Crystal record: CoPdGeSi3 (R3m)

This crystal was derived from CoNiGeSi3 (R3m; itself made from CoNiSi4 by substitution) by replacing Ni by Pd.

Our DFT code relaxed the cell in r2SCAN, with our DFT code's soft PAW datasets, plane waves to 500 eV, Gaussian smearing of 0.1 eV. A copy was also relaxed with the hybrid HSE12+SOC (our DFT code) and PBEsol (our DFT code).

Computing times, on virtual CPUs of a shared AMD EPYC server
Method | k-points | One run
r2SCAN (our DFT code) | 11×11×11 | 86 s on 1 CPU
PBEsol (our DFT code) | 11×11×11 | 56 s on 1 CPU
r2SCAN (our DFT code, second run) | 11×11×11 | 57 s on 1 CPU
r2SCAN-L (VASP) | 11×11×11 | not given
HSE12+SOC (our DFT code) | 9×9×9 | 4.3 min on 16 CPUs
RPA@r2SCAN (VASP) | n/a | not given
One run is the wall time to compute the 6-atom cell from scratch, at fixed geometry with those k-points, plus any analysis of its bands, orbitals and charges, which differs between methods. The RPA's time for a cell covers about twenty starts of its program, on the primitive cell and several k-meshes, which count as one run.

The properties listed below are for a state with no moment on Co. HSE12+SOC tends to make a metal's bands too wide and its moments too large, so a GGA is often nearer to measurement. HSE12 is a refit of the screened hybrid HSE06, with more exact exchange. The density of states is a broadened average over interpolated bands, and can be 20% or more from the value at the Fermi level itself.

data_CoPdGeSi3
_symmetry_space_group_name_H-M 'R3m'
_symmetry_Int_Tables_number 160
_cell_length_a 3.842
_cell_length_b 3.842
_cell_length_c 20.565
_cell_angle_alpha 90
_cell_angle_beta 90
_cell_angle_gamma 120
loop_
_atom_site_label
_atom_site_fract_x
_atom_site_fract_y
_atom_site_fract_z
Si1 0 0 0.3673
Si2 0 0 0.8894
Si3 0 0 0.6279
Co1 0 0 0.9983
Pd1 0 0 0.505
Ge1 0 0 0.112

Property | Method and value
Formation energy (eV/atom) | r2SCAN gives −0.243, PBEsol gives −0.391
Volume per atom (Å³) | r2SCAN gives 14.60, HSE12+SOC gives 14.36, PBEsol gives 14.51
Bulk modulus (GPa) | r2SCAN gives 146, PBEsol gives 151
Density of states at E_F (states/eV per atom) | r2SCAN gives 0.21, HSE12+SOC gives 0.14, PBEsol gives 0.22
Shear modulus (GPa) | r2SCAN gives 37, PBEsol gives 41
Debye temperature from elasticity (K) | r2SCAN gives 337, PBEsol gives 355

It has no band gap in r2SCAN. It has none in HSE12+SOC either.

At 0 K, PBEsol finds no imaginary vibration at the zone centre. The RPA's numerical error is about 5 meV per atom in a crystal with a clear gap and 15 in one without, or at times three times that, so it doesn't resolve smaller differences. Its formation energies count from magnetic elements whose own energies can be 0.1 to 0.2 eV per atom off. In RPA@r2SCAN (VASP), at the r2SCAN geometry, this crystal's formation energy from the elements is −0.190 eV/atom.